Crystal record: TiWAl4 (Fdd2)

TiWAl4 was modelled from TiWSn4 (Fdd2; itself made from VSn2 by substitution) by replacing Sn by Al.

How was it computed?
Quantum ESPRESSO relaxed the cell in PBEsol, with GBRV 1.5 ultrasoft PBEsol pseudopotentials, cutoffs of 60 Ry for the orbitals and 480 Ry for the density, and Gaussian smearing of 0.1 eV.

Computing times, on virtual CPUs of a shared server
Method | k-points | One run
PBEsol (Quantum ESPRESSO) | 6×6×6 | 4.3 min on 8 CPUs
revTPSS (VASP) | 6×6×6 | not given
One run is the wall time to compute the 12-atom cell from scratch, at fixed geometry with those k-points, plus any analysis of its bands, orbitals and charges, which differs between methods.

An atom moved by 0.9 Å as the cell relaxed, so its bonds may not be those that it was built with. The density of states is a broadened average over interpolated bands, and can be 20% or more from the value at the Fermi level itself.

Where are the atoms?
The crystal is orthorhombic (Fdd2). Its primitive cell in extended XYZ format, in Å:
12
Lattice="2.6987 -4.6555 0 5.381 -0.0321 0 -1.3411 -2.3117 8.8105" pbc="T T T"
Ti 5.389 -4.672 6.961
Ti 4.04 -2.344 2.556
Al 1.322 -4.545 4.415
Al 4.076 -4.766 4.415
Al 3.47 -1.157 0.01
Al 4.61 -3.531 0.01
Al 1.349 -2.328 6.345
Al 1.349 -2.328 2.109
Al 4.04 -2.344 6.514
Al 2.699 -4.655 1.94
W 5.389 -4.672 2.186
W 2.699 -4.655 6.591

What does the calculation predict?
Property | PBEsol
Formation energy (eV/atom) | 0.033
Volume per atom (Å³) | 18.33
Density of states within 0.4 eV of E_F (states/eV per atom) | 0.59

It has no band gap in PBEsol. The machine-learned potential PET-OMAD-S has no result, as it relaxes the crystal to another structure.

What is known of its stability?
In PBEsol it is unstable against its elements.